Relaxed structures: YScN2

In YScN2, every Sc atom was replaced by Al, Ga or In. Each began in the structure of YScN2, and the atoms and the lattice relaxed within its symmetry.

YAlN2 (P3m1), relaxed in PBEsol (VASP):
{"group": "P3m1", "cell": {"a": 3.185, "c": 15.424}, "sites": [["Al", "1a", 0, 0, 0.995], ["Al", "1b", "1/3", "2/3", 0.3262], ["Al", "1b", "1/3", "2/3", 0.8459], ["N", "1a", 0, 0, 0.254], ["N", "1a", 0, 0, 0.7744], ["N", "1b", "1/3", "2/3", 0.0668], ["N", "1b", "1/3", "2/3", 0.5862], ["N", "1c", "2/3", "1/3", 0.3982], ["N", "1c", "2/3", "1/3", 0.9205], ["Y", "1a", 0, 0, 0.4915], ["Y", "1c", "2/3", "1/3", 0.1605], ["Y", "1c", "2/3", "1/3", 0.6809]]}

YGaN2 (P3m1), unstable to distortion according to a learned potential, relaxed in PBEsol (VASP):
{"group": "P3m1", "cell": {"a": 3.262, "c": 15.422}, "sites": [["Ga", "1a", 0, 0, 0.9974], ["Ga", "1b", "1/3", "2/3", 0.3272], ["Ga", "1b", "1/3", "2/3", 0.8429], ["N", "1a", 0, 0, 0.2521], ["N", "1a", 0, 0, 0.7685], ["N", "1b", "1/3", "2/3", 0.0721], ["N", "1b", "1/3", "2/3", 0.5852], ["N", "1c", "2/3", "1/3", 0.402], ["N", "1c", "2/3", "1/3", 0.9202], ["Y", "1a", 0, 0, 0.4916], ["Y", "1c", "2/3", "1/3", 0.1621], ["Y", "1c", "2/3", "1/3", 0.6787]]}

YInN2 (P3m1), relaxed in PBEsol (VASP):
{"group": "P3m1", "cell": {"a": 3.394, "c": 16.125}, "sites": [["In", "1a", 0, 0, 0.0003], ["In", "1b", "1/3", "2/3", 0.3309], ["In", "1b", "1/3", "2/3", 0.8361], ["N", "1a", 0, 0, 0.2486], ["N", "1a", 0, 0, 0.754], ["N", "1b", "1/3", "2/3", 0.0825], ["N", "1b", "1/3", "2/3", 0.5836], ["N", "1c", "2/3", "1/3", 0.4132], ["N", "1c", "2/3", "1/3", 0.9182], ["Y", "1a", 0, 0, 0.4957], ["Y", "1c", "2/3", "1/3", 0.1655], ["Y", "1c", "2/3", "1/3", 0.6714]]}

YAlN2 (P3m1), held on the lattice of YScN2, relaxed in PBEsol (VASP):
{"group": "P3m1", "cell": {"a": 3.303, "c": 16.167}, "sites": [["Al", "1a", 0, 0, 0.9958], ["Al", "1b", "1/3", "2/3", 0.327], ["Al", "1b", "1/3", "2/3", 0.8443], ["N", "1a", 0, 0, 0.2535], ["N", "1a", 0, 0, 0.7713], ["N", "1b", "1/3", "2/3", 0.069], ["N", "1b", "1/3", "2/3", 0.5858], ["N", "1c", "2/3", "1/3", 0.4003], ["N", "1c", "2/3", "1/3", 0.9201], ["Y", "1a", 0, 0, 0.4923], ["Y", "1c", "2/3", "1/3", 0.1613], ["Y", "1c", "2/3", "1/3", 0.6792]]}
